Relaxed structures: Na2PdO3

In Na2PdO3, every Pd atom was replaced by Ni or Pt. Each began in the structure of Na2PdO3, and the atoms and the lattice relaxed within its symmetry.

Na2PdO3 (C2/m), relaxed in CAM-B3LYP (VASP):
{"group": "C2/m", "cell": {"a": 5.343, "b": 9.256, "c": 5.59, "beta": 108.94}, "sites": [["Na", "2a", 0, 0, 0], ["Na", "2d", 0, 0.5, 0.5], ["Na", "4g", 0, 0.3413, 0], ["O", "4i", 0.2062, 0, 0.7078], ["O", "8j", 0.2475, 0.1827, 0.2931], ["Pd", "4h", 0, 0.167, 0.5]]}

Na2PdO3 (C2/m), relaxed in LDA+U (SIESTA):
{"group": "C2/m", "cell": {"a": 5.323, "b": 9.216, "c": 5.502, "beta": 109.08}, "sites": [["Na", "2a", 0, 0, 0], ["Na", "2d", 0, 0.5, 0.5], ["Na", "4g", 0, 0.3412, 0], ["O", "4i", 0.2096, 0, 0.7102], ["O", "8j", 0.2478, 0.1815, 0.2897], ["Pd", "4h", 0, 0.1669, 0.5]]}

Na2NiO3 (C2/m), relaxed in PBEsol (VASP):
{"group": "C2/m", "cell": {"a": 5.146, "b": 8.925, "c": 5.555, "beta": 108.6}, "sites": [["Na", "2a", 0, 0, 0], ["Na", "2d", 0, 0.5, 0.5], ["Na", "4g", 0, 0.3428, 0], ["Ni", "4h", 0, 0.167, 0.5], ["O", "4i", 0.1915, 0, 0.6968], ["O", "8j", 0.2444, 0.1887, 0.3038]]}

Na2NiO3 (C2/m), relaxed in CAM-B3LYP (VASP):
{"group": "C2/m", "cell": {"a": 5.1, "b": 8.843, "c": 5.533, "beta": 108.55}, "sites": [["Na", "2a", 0, 0, 0], ["Na", "2d", 0, 0.5, 0.5], ["Na", "4g", 0, 0.3431, 0], ["Ni", "4h", 0, 0.167, 0.5], ["O", "4i", 0.1907, 0, 0.6967], ["O", "8j", 0.2443, 0.1891, 0.3044]]}

Na2NiO3 (C2/m), relaxed in LDA+U (SIESTA):
{"group": "C2/m", "cell": {"a": 5.077, "b": 8.799, "c": 5.47, "beta": 108.56}, "sites": [["Na", "2a", 0, 0, 0], ["Na", "2d", 0, 0.5, 0.5], ["Na", "4g", 0, 0.3435, 0], ["Ni", "4h", 0, 0.167, 0.5], ["O", "4i", 0.1932, 0, 0.6983], ["O", "8j", 0.2445, 0.1881, 0.3015]]}

Na2PtO3 (C2/m), relaxed in CAM-B3LYP (VASP):
{"group": "C2/m", "cell": {"a": 5.414, "b": 9.374, "c": 5.576, "beta": 109.19}, "sites": [["Na", "2a", 0, 0, 0], ["Na", "2d", 0, 0.5, 0.5], ["Na", "4g", 0, 0.3411, 0], ["O", "4i", 0.2087, 0, 0.7083], ["O", "8j", 0.2487, 0.1814, 0.2924], ["Pt", "4h", 0, 0.1669, 0.5]]}

Na2PtO3 (C2/m), relaxed in LDA+U (SIESTA):
{"group": "C2/m", "cell": {"a": 5.392, "b": 9.333, "c": 5.471, "beta": 109.4}, "sites": [["Na", "2a", 0, 0, 0], ["Na", "2d", 0, 0.5, 0.5], ["Na", "4g", 0, 0.3407, 0], ["O", "4i", 0.2116, 0, 0.7098], ["O", "8j", 0.2493, 0.1803, 0.2902], ["Pt", "4h", 0, 0.1669, 0.5]]}

Na2NiO3 (C2/m), held on the lattice of Na2PdO3, relaxed in PBEsol (VASP):
{"group": "C2/m", "cell": {"a": 5.38, "b": 9.32, "c": 5.6, "beta": 109.01}, "sites": [["Na", "2a", 0, 0, 0], ["Na", "2d", 0, 0.5, 0.5], ["Na", "4g", 0, 0.3398, 0], ["Ni", "4h", 0, 0.1671, 0.5], ["O", "4i", 0.1857, 0, 0.6926], ["O", "8j", 0.2453, 0.1906, 0.3093]]}

Na2NiO3 (C2/m), held on the lattice of Na2PdO3, relaxed in CAM-B3LYP (VASP):
{"group": "C2/m", "cell": {"a": 5.343, "b": 9.256, "c": 5.588, "beta": 108.94}, "sites": [["Na", "2a", 0, 0, 0], ["Na", "2d", 0, 0.5, 0.5], ["Na", "4g", 0, 0.3402, 0], ["Ni", "4h", 0, 0.1671, 0.5], ["O", "4i", 0.1844, 0, 0.6929], ["O", "8j", 0.245, 0.1913, 0.3099]]}

Na2NiO3 (C2/m), held on the lattice of Na2PdO3, relaxed in LDA+U (SIESTA):
{"group": "C2/m", "cell": {"a": 5.323, "b": 9.216, "c": 5.502, "beta": 109.08}, "sites": [["Na", "2a", 0, 0, 0], ["Na", "2d", 0, 0.5, 0.5], ["Na", "4g", 0, 0.3408, 0], ["Ni", "4h", 0, 0.1671, 0.5], ["O", "4i", 0.1875, 0, 0.6943], ["O", "8j", 0.2452, 0.1901, 0.3071]]}
